Relaxed structures: LiCl

In LiCl, a fraction x of the Cl atoms was replaced by Br. Every composition used one cell of 8 atoms with 4 of these sites, and the atoms and the lattice relaxed.

LiCl (Fm-3m), relaxed in PBE (ABINIT):
{"group": "Fm-3m", "cell": {"a": 5.161}, "sites": [["Cl", "4b", 0, 0, 0.5], ["Li", "4a", 0, 0, 0]]}

LiCl (Fm-3m), relaxed in LAK (VASP):
{"group": "Fm-3m", "cell": {"a": 5.077}, "sites": [["Cl", "4b", 0, 0, 0.5], ["Li", "4a", 0, 0, 0]]}

Li4BrCl3 (Pm-3m), relaxed in PBE (ABINIT):
{"group": "Pm-3m", "cell": {"a": 5.258}, "sites": [["Br", "1b", 0.5, 0.5, 0.5], ["Cl", "3d", 0, 0, 0.5], ["Li", "1a", 0, 0, 0], ["Li", "3c", 0, 0.5, 0.5]]}

Li4BrCl3 (Pm-3m), relaxed in LAK (VASP):
{"group": "Pm-3m", "cell": {"a": 5.218}, "sites": [["Br", "1b", 0.5, 0.5, 0.5], ["Cl", "3d", 0, 0, 0.5], ["Li", "1a", 0, 0, 0], ["Li", "3c", 0, 0.5, 0.5]]}

Li2BrCl (P4/mmm), relaxed in PBE (ABINIT):
{"group": "P4/mmm", "cell": {"a": 3.785, "c": 5.336}, "sites": [["Br", "1b", 0, 0, 0.5], ["Cl", "1c", 0.5, 0.5, 0], ["Li", "1a", 0, 0, 0], ["Li", "1d", 0.5, 0.5, 0.5]]}

Li2BrCl (P4/mmm), relaxed in LAK (VASP):
{"group": "P4/mmm", "cell": {"a": 3.769, "c": 5.334}, "sites": [["Br", "1b", 0, 0, 0.5], ["Cl", "1c", 0.5, 0.5, 0], ["Li", "1a", 0, 0, 0], ["Li", "1d", 0.5, 0.5, 0.5]]}

Li4Br3Cl (Pm-3m), relaxed in LAK (VASP):
{"group": "Pm-3m", "cell": {"a": 5.42}, "sites": [["Br", "3c", 0, 0.5, 0.5], ["Cl", "1a", 0, 0, 0], ["Li", "1b", 0.5, 0.5, 0.5], ["Li", "3d", 0, 0, 0.5]]}

LiBr (Fm-3m), relaxed in LAK (VASP):
{"group": "Fm-3m", "cell": {"a": 5.499}, "sites": [["Br", "4b", 0, 0, 0.5], ["Li", "4a", 0, 0, 0]]}
